Hf3In (P63/mmc)

Hf3In was built from Ti3In (P63/mmc) by replacing Ti by Hf.

The geometry is from r2SCAN (VASP, 450 eV cutoff) under symmetry constraints. Single-point runs followed with the hybrid HSE06 (VASP). Values from PBEsol (GPAW) and the machine-learned potential MACE-MPA-0 follow a separate relaxation.

Computing times, on virtual CPUs of a shared Intel Xeon server
Method | k-points | One run
r2SCAN (VASP) | 7×7×8 | not given
PBEsol (GPAW) | 7×7×8 | 3.8 min on 2 CPUs
MS1 (VASP) | 7×7×8 | not given
LAK (VASP) | 7×7×8 | not given
HSE06 (VASP) | 6×6×6 | not given
MACE-MPA-0 | n/a | under 1 s on 1 CPU
One run is the wall time to compute the 8-atom cell from scratch, at fixed geometry with those k-points, plus any analysis of its bands, orbitals and charges, which differs between methods. HSE06 (VASP) takes its exact exchange from every second k-point along each axis.

Optical values are for the mean permittivity over polarisations, from direct transitions, broadened by 0.1 eV or more, and lack excitons, local fields and phonons. They have a k-mesh of their own (10×10×12), which can leave them a few per cent off. Free electrons have Gaussian fillings of 0.2 eV here, and an assumed damping of 0.1 eV. In tests on known metals, the reflectance of orange or red light was typically 5 points off, but up to 30 in coloured ones such as copper and gold. In tests on known crystals, the index and extinction at 193 nm were typically 0.1 off, and at times 0.6. HSE06 tends to make a metal's bands too wide and its moments too large, so a GGA is often nearer to measurement. The density of states is a broadened average over interpolated bands, and can be 20% or more from the value at the Fermi level itself.

The crystal is hexagonal (P63/mmc). Its primitive cell in extended XYZ format, in Å:
8
Lattice="6.2524 0 0 -3.1262 5.4148 0 0 0 5.0956" pbc="T T T"
Hf 3.126 3.606 3.822
Hf 0 1.809 1.274
Hf -1.56 4.51 1.274
Hf 4.686 0.904 3.822
Hf 1.566 0.904 3.822
Hf 1.56 4.51 1.274
In 0 3.61 3.822
In 3.126 1.805 1.274

At 0 K, PBEsol in the program VASP finds no imaginary vibration at the zone centre.

Formation energy (eV/atom): r2SCAN gives −0.163, PBEsol gives −0.176, MACE-MPA-0 gives −0.131
Volume per atom (Å³): r2SCAN gives 21.56, PBEsol gives 21.04, MACE-MPA-0 gives 21.93
Reflectance at 589 nm (%): r2SCAN gives 49.3, PBEsol gives 48.7
Refractive index at 589 nm: r2SCAN gives 2.86, PBEsol gives 2.87
Extinction coefficient at 193 nm: r2SCAN gives 2.05, PBEsol gives 1.97
Bulk modulus (GPa): MACE-MPA-0 gives 112
Density of states at E_F (states/eV per atom): r2SCAN gives 0.72, HSE06 gives 0.45, PBEsol gives 0.84
Highest phonon at Γ (cm⁻¹): MACE-MPA-0 gives 129

It has no band gap in r2SCAN, and the states at the Fermi level are mainly Hf d. It has none in HSE06 either.